Crystal record: Al4TeSeO2 (Fmm2)

This crystal was derived from In4TeSeS2 (Fmm2; itself made from InTe by substitution) by replacing In by Al, then replacing S by O.

How was it computed?
Structure relaxed by PBEsol in the program VASP.

Computing times, on virtual CPUs of a shared server
Method | k-points | One run
PBEsol (VASP) | 8×8×8 | 3.4 min on 2 CPUs
SCAN (VASP) | 8×8×8 | 10 min on 4 CPUs
One run is the wall time to compute the 8-atom cell from scratch, at fixed geometry with those k-points, plus any analysis of its bands, orbitals and charges, which differs between methods.

The cell's proportions changed by 22% as it relaxed. A machine-learned potential finds that this structure, once disturbed, distorts and gains at least 310 meV per atom.

Where are the atoms?
The crystal is orthorhombic (Fmm2). Its primitive cell in POSCAR format:
Al4TeSeO2
1.0
0 5.2232 6.222
2.7549 0 6.222
2.7549 5.2232 0
O Se Al Te
2 1 4 1
Direct
0.0839 0.8355 0.1645
0.8355 0.0839 0.9161
0.3281 0.3281 0.6719
0.8257 0.8257 0.6743
0.3257 0.3257 0.1743
0.7536 0.2026 0.2464
0.2026 0.7536 0.7974
0.645 0.645 0.355

What does the calculation predict?
Property | PBEsol
Formation energy (eV/atom) | −0.924
Volume per atom (Å³) | 22.38

It has no band gap in PBEsol. Local-orbital PBE in the program CP2K disagrees on the volume per atom, giving 24.06 Å³. The machine-learned potential SevenNet-l3i5 has no result, as it relaxes the crystal to another structure.